Relaxed structures: MnFe5Ni6

The amount of Co in MnFe5Ni6 was varied, by putting it in place of one Ni atom (site 1 of 3) in cells of 24 and 12 atoms. In each cell the atoms and the lattice relaxed.

MnFe5Ni6 (P4/mmm), spin-polarized, relaxed in r2SCAN:
{"group": "P4/mmm", "cell": {"a": 2.549, "c": 20.952}, "sites": [["Fe", "1b", 0, 0, 0.5], ["Fe", "2g", 0, 0, 0.1677], ["Fe", "2g", 0, 0, 0.3337], ["Mn", "1a", 0, 0, 0], ["Ni", "2h", 0.5, 0.5, 0.0856], ["Ni", "2h", 0.5, 0.5, 0.2504], ["Ni", "2h", 0.5, 0.5, 0.4169]]}

Co substituting for Ni (site 1 of 3) in MnFe5Ni6 (P4/mmm), 8.33% Co, spin-polarized, relaxed in r2SCAN:
24
Lattice="-2.577 2.577 0 -2.577 -2.577 0 2.577 0 20.574" pbc="T T T"
Ni -1.289 -1.289 1.742
Ni -1.289 1.289 1.748
Fe -2.577 0 3.439
Fe 0 0 3.439
Ni -1.289 -1.289 5.15
Ni -1.289 1.289 5.147
Fe -2.577 0 6.874
Fe 0 0 6.874
Ni -1.289 -1.289 8.594
Ni -1.289 1.289 8.596
Fe -2.577 0 10.315
Fe 0 0 10.315
Ni -1.289 -1.289 12.043
Ni -1.289 1.289 12.041
Fe -2.577 0 13.748
Fe 0 0 13.748
Co -1.289 -1.289 15.428
Ni -1.289 1.289 15.428
Fe -2.577 0 17.086
Fe 0 0 17.086
Ni -1.289 -1.289 18.766
Ni -1.289 1.289 18.764
Mn -2.577 0 20.545
Mn 0 0 20.545

Co substituting for Ni (site 1 of 3) in MnFe5Ni6 (P4/mmm), 8.33% Co, spin-polarized, relaxed in PBEsol:
24
Lattice="-2.4599 2.4599 0 -2.4599 -2.4599 0 2.4599 0 21.1985" pbc="T T T"
Ni -1.23 -1.23 1.731
Ni -1.23 1.23 1.73
Fe -2.46 0 3.526
Fe 0 0 3.526
Ni -1.23 -1.23 5.291
Ni -1.23 1.23 5.291
Fe -2.46 0 7.066
Fe 0 0 7.066
Ni -1.23 -1.23 8.839
Ni -1.23 1.23 8.838
Fe -2.46 0 10.608
Fe 0 0 10.608
Ni -1.23 -1.23 12.377
Ni -1.23 1.23 12.38
Fe -2.46 0 14.153
Fe 0 0 14.153
Co -1.23 -1.23 15.909
Ni -1.23 1.23 15.909
Fe -2.46 0 17.654
Fe 0 0 17.654
Ni -1.23 1.23 19.447
Ni -1.23 -1.23 19.451
Mn -2.46 0 21.187
Mn 0 0 21.187

Co substituting for Ni (site 1 of 3) in MnFe5Ni6 (P4/mmm), 16.7% Co, spin-polarized, relaxed in r2SCAN:
12
Lattice="2.638 0 0 0 2.638 0 0 0 19.8517" pbc="T T T"
Ni 1.319 1.319 1.675
Fe 0 0 3.306
Ni 1.319 1.319 4.96
Fe 0 0 6.643
Ni 1.319 1.319 8.314
Fe 0 0 9.992
Ni 1.319 1.319 11.694
Fe 0 0 13.32
Co 1.319 1.319 14.879
Fe 0 0 16.434
Ni 1.319 1.319 18.034
Mn 0 0 19.786

Co substituting for Ni (site 1 of 3) in MnFe5Ni6 (P4/mmm), 16.7% Co, spin-polarized, relaxed in PBEsol (doubtful: it relaxed to a cell whose proportions differ from the given one's by over 8%):
12
Lattice="2.4558 0 0 0 2.4558 0 0 0 21.2401" pbc="T T T"
Ni 1.228 1.228 1.73
Fe 0 0 3.532
Ni 1.228 1.228 5.3
Fe 0 0 7.078
Ni 1.228 1.228 8.856
Fe 0 0 10.627
Ni 1.228 1.228 12.402
Fe 0 0 14.18
Co 1.228 1.228 15.941
Fe 0 0 17.694
Ni 1.228 1.228 19.491
Mn 0 0 21.228
